Monoclinic CuPtBr6 from first principles

The starting structure is a calculated one from the Alexandria database (agm005745456).

How was it computed?
Our DFT code relaxed the cell in r2SCAN+D3(BJ), with our DFT code's soft PAW datasets, plane waves to 500 eV, Gaussian smearing of 0.1 eV. That geometry also served for the hybrid HSE06+D3(BJ) (VASP). A copy was also relaxed with rVV10 (our DFT code).

Computing times, on virtual CPUs of a shared AMD EPYC server
Method | k-points | One run
r2SCAN+D3(BJ) (our DFT code) | 7×7×6 | 1.7 min on 2 CPUs
rVV10 (our DFT code) | 7×7×6 | 98 s on 1 CPU
r2SCAN (our DFT code) | 7×7×6 | 92 s on 2 CPUs
HSE06+D3(BJ) (VASP) | 4×4×3 | not given
sX-LDA (VASP) | 4×4×3 | not given
PBEsol+DMFT (w2dynamics) | 6×6×6 | not given
One run is the wall time to compute the 8-atom cell from scratch, at fixed geometry with those k-points, plus any analysis of its bands, orbitals and charges, which differs between methods. DMFT's k-points and times are for primitive cells, which can have fewer atoms, and one run covers its bands and all the iterations of its loop.

Spin-orbit coupling is left out of the properties listed below, though the crystal holds Pt. The formation energy's elemental references include the Br2 molecule. The spins were started parallel, and another order may lie lower.

Where are the atoms?
The crystal is monoclinic, C2/m (No. 12), with a = 6.607 Å, b = 10.839 Å, c = 6.396 Å, β = 100.6°. Its sites are Cu 2a (0, 0, 0); Br 4i (0.666, 0, 0.243), 8j (0.128, 0.1550, 0.270); Pt 2c (0, 0, 1/2).

What is known of its stability?
At 0 K, rVV10 finds no imaginary vibration at the zone centre.

What does the calculation predict?
Property | r2SCAN+D3(BJ) | HSE06+D3(BJ) | rVV10
Band gap (eV) | 0.22 | 1.52 | 0.00
Formation energy (eV/atom) | −0.534 | n/a | −0.530
Spin moment per atom (μB) | 0.12 | 0.12 | 0.09
Volume per atom (Å³) | 28.14 | n/a | 28.05
Bulk modulus (GPa) | 14 | n/a | 17

The r2SCAN+D3(BJ) gap is so narrow that the bands may be crossed or inverted. sX-LDA typically makes a semiconductor's gap 0.5 eV too narrow. The hybrid sX-LDA in the program VASP disagrees on the band gap, giving 1.91 eV. r2SCAN-L in the program VASP has no result, as it failed a test of convergence. Dynamical mean-field theory (PBEsol+DMFT in w2dynamics; U = 9.4 eV and J = 0.98 eV on Cu d; a static U of 3 eV on Br p) describes the paramagnet at 600 K. Such results depend on U and J, and some true Mott insulators stay metals. The paramagnet is a Fermi liquid. It has a mass enhancement of 1.0 and no large unscreened d moment.